Relaxed structures: RuCo4Ni2

One point defect at a time was put into RuCo4Ni2: Co vacancy (next to 4 Co, 4 Ni and 4 Ru); Ru vacancy. The perfect cell has 35 atoms. Its lattice was held, and the atoms relaxed.

RuCo4Ni2 (I4mm), spin-polarized, relaxed in r2SCAN:
{"group": "I4mm", "cell": {"a": 2.519, "c": 24.741}, "sites": [["Co", "2a", 0, 0, 0.1391], ["Co", "2a", 0, 0, 0.57], ["Co", "2a", 0, 0, 0.7086], ["Co", "2a", 0, 0, 0.8631], ["Ni", "2a", 0, 0, 0.0014], ["Ni", "2a", 0, 0, 0.4315], ["Ru", "2a", 0, 0, 0.2864]]}

RuCo4Ni2 (I4mm), spin-polarized, relaxed in r2SCAN+rVV10:
{"group": "I4mm", "cell": {"a": 2.508, "c": 24.677}, "sites": [["Co", "2a", 0, 0, 0.139], ["Co", "2a", 0, 0, 0.5701], ["Co", "2a", 0, 0, 0.7085], ["Co", "2a", 0, 0, 0.8631], ["Ni", "2a", 0, 0, 0.0014], ["Ni", "2a", 0, 0, 0.4315], ["Ru", "2a", 0, 0, 0.2863]]}

A neutral Co vacancy (next to 4 Co, 4 Ni and 4 Ru) in RuCo4Ni2 (I4mm), 35-atom cell, spin-polarized, relaxed in r2SCAN:
{"group": "I4", "cell": {"a": 5.632, "c": 24.741}, "sites": [["Co", "2a", 0, 0, 0.0914], ["Co", "2a", 0, 0, 0.2305], ["Co", "2a", 0, 0, 0.6605], ["Co", "8c", 0.0951, 0.6993, 0.5903], ["Co", "8c", 0.096, 0.702, 0.4365], ["Co", "8c", 0.0993, 0.7, 0.1607], ["Co", "8c", 0.1016, 0.7004, 0.7304], ["Ni", "2a", 0, 0, 0.3682], ["Ni", "2a", 0, 0, 0.7996], ["Ni", "8c", 0.0978, 0.7051, 0.8699], ["Ni", "8c", 0.1003, 0.6989, 0.2996], ["Ru", "2a", 0, 0, 0.5133], ["Ru", "8c", 0.0981, 0.705, 0.0119]]}

A neutral Co vacancy (next to 4 Co, 4 Ni and 4 Ru) in RuCo4Ni2 (I4mm), 35-atom cell, spin-polarized, relaxed in PBEsol:
{"group": "I4", "cell": {"a": 5.6, "c": 24.187}, "sites": [["Co", "2a", 0, 0, 0.09], ["Co", "2a", 0, 0, 0.2294], ["Co", "2a", 0, 0, 0.6593], ["Co", "8c", 0.0945, 0.6984, 0.5892], ["Co", "8c", 0.0956, 0.7039, 0.4384], ["Co", "8c", 0.0994, 0.7006, 0.1596], ["Co", "8c", 0.1012, 0.7001, 0.7291], ["Ni", "2a", 0, 0, 0.3689], ["Ni", "2a", 0, 0, 0.7992], ["Ni", "8c", 0.0974, 0.7051, 0.8712], ["Ni", "8c", 0.0999, 0.6986, 0.2994], ["Ru", "2a", 0, 0, 0.5142], ["Ru", "8c", 0.0983, 0.7042, 0.013]]}

A neutral Co vacancy (next to 4 Co, 4 Ni and 4 Ru) in RuCo4Ni2 (I4mm), 35-atom cell, spin-polarized, relaxed in r2SCAN+rVV10:
{"group": "I4", "cell": {"a": 5.608, "c": 24.677}, "sites": [["Co", "2a", 0, 0, 0.0914], ["Co", "2a", 0, 0, 0.2305], ["Co", "2a", 0, 0, 0.6604], ["Co", "8c", 0.095, 0.6993, 0.5903], ["Co", "8c", 0.0964, 0.7018, 0.4365], ["Co", "8c", 0.0993, 0.7001, 0.1607], ["Co", "8c", 0.1016, 0.7004, 0.7303], ["Ni", "2a", 0, 0, 0.3682], ["Ni", "2a", 0, 0, 0.7996], ["Ni", "8c", 0.0977, 0.7053, 0.87], ["Ni", "8c", 0.1002, 0.6988, 0.2996], ["Ru", "2a", 0, 0, 0.5132], ["Ru", "8c", 0.0982, 0.705, 0.0119]]}

A neutral Ru vacancy in RuCo4Ni2 (I4mm), 35-atom cell, spin-polarized, relaxed in r2SCAN:
{"group": "I4", "cell": {"a": 5.632, "c": 24.741}, "sites": [["Co", "2a", 0, 0, 0.03], ["Co", "2a", 0, 0, 0.4603], ["Co", "2a", 0, 0, 0.7386], ["Co", "2a", 0, 0, 0.8898], ["Co", "8c", 0.0965, 0.7029, 0.2365], ["Co", "8c", 0.0977, 0.7028, 0.9609], ["Co", "8c", 0.0977, 0.6996, 0.3923], ["Co", "8c", 0.099, 0.7001, 0.5296], ["Ni", "2a", 0, 0, 0.1673], ["Ni", "2a", 0, 0, 0.5984], ["Ni", "8c", 0.0998, 0.6982, 0.0984], ["Ni", "8c", 0.1001, 0.7016, 0.6685], ["Ru", "8c", 0.1417, 0.6935, 0.8141]]}

A neutral Ru vacancy in RuCo4Ni2 (I4mm), 35-atom cell, spin-polarized, relaxed in PBEsol:
{"group": "I4", "cell": {"a": 5.6, "c": 24.187}, "sites": [["Co", "2a", 0, 0, 0.029], ["Co", "2a", 0, 0, 0.4585], ["Co", "2a", 0, 0, 0.7393], ["Co", "2a", 0, 0, 0.8899], ["Co", "8c", 0.0967, 0.7, 0.9592], ["Co", "8c", 0.0983, 0.7022, 0.239], ["Co", "8c", 0.0994, 0.7011, 0.3901], ["Co", "8c", 0.0998, 0.7005, 0.5288], ["Ni", "2a", 0, 0, 0.1698], ["Ni", "2a", 0, 0, 0.5984], ["Ni", "8c", 0.0977, 0.7001, 0.67], ["Ni", "8c", 0.1002, 0.6998, 0.0985], ["Ru", "8c", 0.1273, 0.6976, 0.8145]]}

A neutral Ru vacancy in RuCo4Ni2 (I4mm), 35-atom cell, spin-polarized, relaxed in r2SCAN+rVV10:
{"group": "I4", "cell": {"a": 5.608, "c": 24.677}, "sites": [["Co", "2a", 0, 0, 0.03], ["Co", "2a", 0, 0, 0.4604], ["Co", "2a", 0, 0, 0.7387], ["Co", "2a", 0, 0, 0.8897], ["Co", "8c", 0.0966, 0.7028, 0.2363], ["Co", "8c", 0.0976, 0.7028, 0.9609], ["Co", "8c", 0.0977, 0.6997, 0.3924], ["Co", "8c", 0.099, 0.7001, 0.5296], ["Ni", "2a", 0, 0, 0.1672], ["Ni", "2a", 0, 0, 0.5984], ["Ni", "8c", 0.0999, 0.6982, 0.0984], ["Ni", "8c", 0.1, 0.7017, 0.6685], ["Ru", "8c", 0.1429, 0.693, 0.8141]]}
